Crystal record: Y8C2Bi3Sb (Amm2)

Y8C2Bi3Sb was derived from Y4CSb2 (I4/mmm) by replacing 75% of the Sb by Bi in an ordered pattern.

How was it computed?
Our DFT code relaxed the cell in r2SCAN, with our DFT code's soft PAW datasets, plane waves to 500 eV, Gaussian smearing of 0.1 eV. That geometry also served for the hybrid HSEsol+SOC (our DFT code). A copy was also relaxed with the hybrid HSE06 (our DFT code) and PBEsol (our DFT code).

Computing times, on virtual CPUs of a shared AMD EPYC server
Method | k-points | One run
r2SCAN (our DFT code) | 5×5×5 | 2.1 min on 1 CPU
r2SCAN (GPAW) | 5×5×5 | not given
PBEsol (our DFT code) | 5×5×5 | 71 s on 1 CPU
r2SCAN+SOC (our DFT code) | 5×5×5 | 1.9 min on 4 CPUs
HSEsol+SOC (our DFT code) | 5×5×5 | 12 min on 16 CPUs
HSE06 (our DFT code) | 5×5×5 | 72 s on 8 CPUs
One run is the wall time to compute the 14-atom cell from scratch, at fixed geometry with those k-points, plus any analysis of its bands, orbitals and charges, which differs between methods.

The formation energy's elemental references include diamond-cubic C. HSE06 tends to make a metal's bands too wide and its moments too large, so a GGA is often nearer to measurement. HSEsol+SOC tends to make a metal's bands too wide and its moments too large, so a GGA is often nearer to measurement. HSEsol is HSE06's screened hybrid on PBEsol in place of PBE. The density of states is a broadened average over interpolated bands, and can be 20% or more from the value at the Fermi level itself.

Where are the atoms?
data_Y8C2Bi3Sb
_symmetry_space_group_name_H-M 'Amm2'
_symmetry_Int_Tables_number 38
_cell_length_a 6.83
_cell_length_b 6.83
_cell_length_c 15.888
_cell_angle_alpha 90
_cell_angle_beta 90
_cell_angle_gamma 90
loop_
_atom_site_label
_atom_site_fract_x
_atom_site_fract_y
_atom_site_fract_z
C1 0 0 0.0001
C2 0.5 0 0.4994
Y1 0.2529 0.2473 0.0008
Y2 0.5 0 0.6546
Y3 0 0 0.1552
Y4 0 0 0.8458
Y5 0.5 0 0.3435
Bi1 0.5 0 0.8552
Bi2 0 0 0.357
Bi3 0 0 0.6439
Sb1 0.5 0 0.1421

What does the calculation predict?
Property | r2SCAN | HSE06 | PBEsol | HSEsol+SOC
Formation energy (eV/atom) | −0.894 | −0.868 | −0.775 | n/a
Volume per atom (Å³) | 26.47 | 26.26 | 25.58 | n/a
Density of states within 0.4 eV of E_F (states/eV per atom) | 0.68 | 0.61 | 0.69 | 0.62

It has no band gap in r2SCAN, and the states at the Fermi level are mainly Y d. It has none in HSEsol+SOC or HSE06 either.

What is known of its stability?
At 0 K, the machine-learned potential MACE-MPA-0 finds no imaginary vibration in a supercell of 56 atoms.